Magnetic moments of SrCu3Mn4O12 (Im-3)

The starting structure is that of SrFe4Cu3O12 (R-3), with Fe replaced by Mn.

Method
VASP relaxed the atoms and the lattice in PBE+U, with PBE PAW potentials (O, Mn_pv, Cu, Sr_sv), a 520 eV cutoff, Gaussian smearing of 0.05 eV, U = 3.9 eV on Mn d and 4×4×4 k-points along the computed cell's own vectors. r2SCAN was run once at that geometry, with no U, from the same starting spins. The spins are collinear and spin–orbit coupling is left out, so no moment has an orbital part. An atom's moment is the part within a sphere round it, so the atoms' moments needn't add up to the cell's. In a test, such moments on V to Ni lay typically 0.2 to 0.4 μB from measured ordered moments. In a test, a search of spin orders like the one below ended with antiparallel spins for three in four known antiferromagnets, and with parallel ones for seven in eight ferromagnets.

Computing times, on virtual CPUs of a shared Intel Xeon server
Method | k-points | Work | Runs | Total CPU time
PBE+U (VASP) | 4×4×4 | 1 cell of 20 atoms, relaxed | 5 | 99 min
r2SCAN (VASP) | 4×4×4 | 1 cell of 20 atoms, fixed geometry | 1 | 15 min
A total includes any relaxation, mostly from another method's geometry, and further runs for band edges, spin states, other properties or references, whose cells and meshes can differ.

In a metal, r2SCAN tends to overstate moments. The PBE+U formation energy is against the pure elements, each relaxed by the same method but with no U on Mn. It includes the fitted corrections of Wang et al. (2021) that the Materials Project uses: −0.687 eV for each O and −1.668 eV for each Mn. In a test on known compounds, such values lay typically 0.05 eV per atom from measured enthalpies, and over 0.18 in one case of ten. It doesn't show whether the crystal is stable against other compounds.

Structure
The crystal is cubic, Im-3 (No. 204), with a = 7.448 Å. These and the sites are of the conventional cell, and the computed one has 20 atoms.

Element | Site | Position | Spin moment in PBE+U (μB) | Spin moment in r2SCAN (μB)
O | 24g | 0, 0.1732, 0.3128 | −0.06 | 0.00
Mn | 8c | 1/4, 1/4, 1/4 | 3.74 | 3.39
Cu | 6b | 0, 0, 1/2 | 0.14 | 0.34
Sr | 2a | 0, 0, 0 | 0.00 | 0.00

Results
Net spin moment of the 20-atom cell: PBE+U gives 14.96 μB, r2SCAN gives 15.00 μB
Formation energy: PBE+U gives −1.712 eV/atom
Volume: PBE+U gives 10.33 Å³ per atom

In PBE+U the state given has parallel spins, and no gap or one of under 0.1 eV. Its spins started with sizes of 5 μB on Mn and 1 μB on Cu. The crystal was first relaxed from a start with parallel spins, and two other patterns of signs were then tried at that geometry. The first state is the one given. The nearest other had antiparallel spins that don't cancel, with a net moment of 6.97 μB for this cell, and lay 114 meV per atom of Mn above it. An order that wasn't tried may lie lower. The relaxation kept the symmetry of the atoms and their starting spins. Any distortions of under 0.02 Å were then averaged out. The crystal started in the space group R-3 and ended in Im-3.